Relaxed structures: Al5GaNP3As2

In Al5GaNP3As2, every Ga atom was replaced by B or In. Each began in the structure of Al5GaNP3As2, and the atoms and the lattice relaxed within its symmetry.

Al5GaNP3As2 (Pm), relaxed in SOGGA11 (VASP):
{"group": "Pm", "cell": {"a": 6.54, "b": 3.776, "c": 9.294, "beta": 90.55}, "sites": [["Al", "1a", 0.005, 0, 0.0037], ["Al", "1a", 0.3471, 0, 0.6862], ["Al", "1a", 0.6202, 0, 0.3081], ["Al", "1b", 0.2111, 0.5, 0.3156], ["Al", "1b", 0.8227, 0.5, 0.6453], ["As", "1b", 0.1772, 0.5, 0.5804], ["As", "1b", 0.823, 0.5, 0.9088], ["Ga", "1b", 0.5014, 0.5, 0.0414], ["N", "1b", 0.4979, 0.5, 0.256], ["P", "1a", 0.345, 0, 0.9397], ["P", "1a", 0.6524, 0, 0.5604], ["P", "1a", 0.9969, 0, 0.2544]]}

Al5GaNP3As2 (Pm), relaxed in HSE06 (VASP):
{"group": "Pm", "cell": {"a": 6.555, "b": 3.78, "c": 9.301, "beta": 90.27}, "sites": [["Al", "1a", 0.0059, 0, 0.0035], ["Al", "1a", 0.3438, 0, 0.6825], ["Al", "1a", 0.6278, 0, 0.3112], ["Al", "1b", 0.2095, 0.5, 0.317], ["Al", "1b", 0.8219, 0.5, 0.65], ["As", "1b", 0.1742, 0.5, 0.5808], ["As", "1b", 0.8248, 0.5, 0.9129], ["Ga", "1b", 0.4983, 0.5, 0.0367], ["N", "1b", 0.4954, 0.5, 0.2527], ["P", "1a", 0.0001, 0, 0.2528], ["P", "1a", 0.3441, 0, 0.9364], ["P", "1a", 0.6542, 0, 0.5637]]}

Al5GaNP3As2 (Pm), relaxed in PBEsol+D3(BJ) (SIESTA):
{"group": "Pm", "cell": {"a": 6.527, "b": 3.764, "c": 9.259, "beta": 90.33}, "sites": [["Al", "1a", 0.0058, 0, 0.0045], ["Al", "1a", 0.3445, 0, 0.684], ["Al", "1a", 0.6269, 0, 0.3094], ["Al", "1b", 0.2087, 0.5, 0.317], ["Al", "1b", 0.821, 0.5, 0.6483], ["As", "1b", 0.1744, 0.5, 0.5809], ["As", "1b", 0.8252, 0.5, 0.9113], ["Ga", "1b", 0.5, 0.5, 0.0366], ["N", "1b", 0.4979, 0.5, 0.2536], ["P", "1a", 0.3445, 0, 0.9374], ["P", "1a", 0.653, 0, 0.562], ["P", "1a", 0.9983, 0, 0.255]]}

Al5BNP3As2 (Pm), relaxed in PBEsol (VASP):
{"group": "Pm", "cell": {"a": 6.439, "b": 3.662, "c": 8.956, "beta": 90.07}, "sites": [["Al", "1a", 0.0098, 0, 0.0014], ["Al", "1a", 0.3532, 0, 0.3022], ["Al", "1a", 0.6302, 0, 0.7128], ["Al", "1b", 0.218, 0.5, 0.6841], ["Al", "1b", 0.8099, 0.5, 0.3496], ["As", "1b", 0.1725, 0.5, 0.4085], ["As", "1b", 0.7889, 0.5, 0.0754], ["B", "1b", 0.4952, 0.5, 0.9519], ["N", "1b", 0.5012, 0.5, 0.7783], ["P", "1a", 0.0045, 0, 0.7438], ["P", "1a", 0.3721, 0, 0.0405], ["P", "1a", 0.6446, 0, 0.4515]]}

Al5BNP3As2 (Pm), relaxed in PBEsol+D3(BJ) (SIESTA):
{"group": "Pm", "cell": {"a": 6.413, "b": 3.64, "c": 8.919, "beta": 90.1}, "sites": [["Al", "1a", 0.0101, 0, 0.0013], ["Al", "1a", 0.3535, 0, 0.3019], ["Al", "1a", 0.6312, 0, 0.7133], ["Al", "1b", 0.2183, 0.5, 0.683], ["Al", "1b", 0.8091, 0.5, 0.3493], ["As", "1b", 0.1715, 0.5, 0.408], ["As", "1b", 0.7887, 0.5, 0.0756], ["B", "1b", 0.4948, 0.5, 0.9537], ["N", "1b", 0.5024, 0.5, 0.778], ["P", "1a", 0.0044, 0, 0.7431], ["P", "1a", 0.3719, 0, 0.0405], ["P", "1a", 0.6441, 0, 0.4522]]}

Al5InNP3As2 (Pm), relaxed in PBEsol (VASP):
{"group": "Pm", "cell": {"a": 6.631, "b": 3.819, "c": 9.501, "beta": 90.41}, "sites": [["Al", "1a", 0.0068, 0, 0.0059], ["Al", "1a", 0.3391, 0, 0.6762], ["Al", "1a", 0.6244, 0, 0.3199], ["Al", "1b", 0.2073, 0.5, 0.3182], ["Al", "1b", 0.8235, 0.5, 0.6488], ["As", "1b", 0.1713, 0.5, 0.576], ["As", "1b", 0.8432, 0.5, 0.906], ["In", "1b", 0.5059, 0.5, 0.0357], ["N", "1b", 0.4948, 0.5, 0.2693], ["P", "1a", 0.331, 0, 0.9237], ["P", "1a", 0.6546, 0, 0.5681], ["P", "1a", 0.9981, 0, 0.2523]]}

Al5InNP3As2 (Pm), relaxed in SOGGA11 (VASP):
{"group": "Pm", "cell": {"a": 6.613, "b": 3.816, "c": 9.527, "beta": 90.69}, "sites": [["Al", "1a", 0.0063, 0, 0.0057], ["Al", "1a", 0.339, 0, 0.6782], ["Al", "1a", 0.6187, 0, 0.3205], ["Al", "1b", 0.209, 0.5, 0.3176], ["Al", "1b", 0.8237, 0.5, 0.6455], ["As", "1b", 0.1724, 0.5, 0.5748], ["As", "1b", 0.8455, 0.5, 0.9017], ["In", "1b", 0.5101, 0.5, 0.0394], ["N", "1b", 0.4967, 0.5, 0.2727], ["P", "1a", 0.3302, 0, 0.9241], ["P", "1a", 0.6526, 0, 0.5673], ["P", "1a", 0.9959, 0, 0.2524]]}

Al5InNP3As2 (Pm), relaxed in HSE06 (VASP):
{"group": "Pm", "cell": {"a": 6.63, "b": 3.823, "c": 9.5, "beta": 90.37}, "sites": [["Al", "1a", 0.0064, 0, 0.0043], ["Al", "1a", 0.3386, 0, 0.6752], ["Al", "1a", 0.627, 0, 0.3217], ["Al", "1b", 0.2073, 0.5, 0.3189], ["Al", "1b", 0.8242, 0.5, 0.6502], ["As", "1b", 0.1711, 0.5, 0.5762], ["As", "1b", 0.8424, 0.5, 0.9071], ["In", "1b", 0.5036, 0.5, 0.0351], ["N", "1b", 0.494, 0.5, 0.2687], ["P", "1a", 0.3302, 0, 0.9227], ["P", "1a", 0.6557, 0, 0.5694], ["P", "1a", 0.9996, 0, 0.2506]]}

Al5InNP3As2 (Pm), relaxed in PBEsol+D3(BJ) (SIESTA):
{"group": "Pm", "cell": {"a": 6.595, "b": 3.805, "c": 9.461, "beta": 90.44}, "sites": [["Al", "1a", 0.0063, 0, 0.0062], ["Al", "1a", 0.3389, 0, 0.6761], ["Al", "1a", 0.6257, 0, 0.3198], ["Al", "1b", 0.2053, 0.5, 0.3182], ["Al", "1b", 0.8231, 0.5, 0.6484], ["As", "1b", 0.1711, 0.5, 0.5757], ["As", "1b", 0.8446, 0.5, 0.9051], ["In", "1b", 0.5068, 0.5, 0.0357], ["N", "1b", 0.4962, 0.5, 0.2706], ["P", "1a", 0.3309, 0, 0.9235], ["P", "1a", 0.6545, 0, 0.5679], ["P", "1a", 0.9966, 0, 0.2529]]}
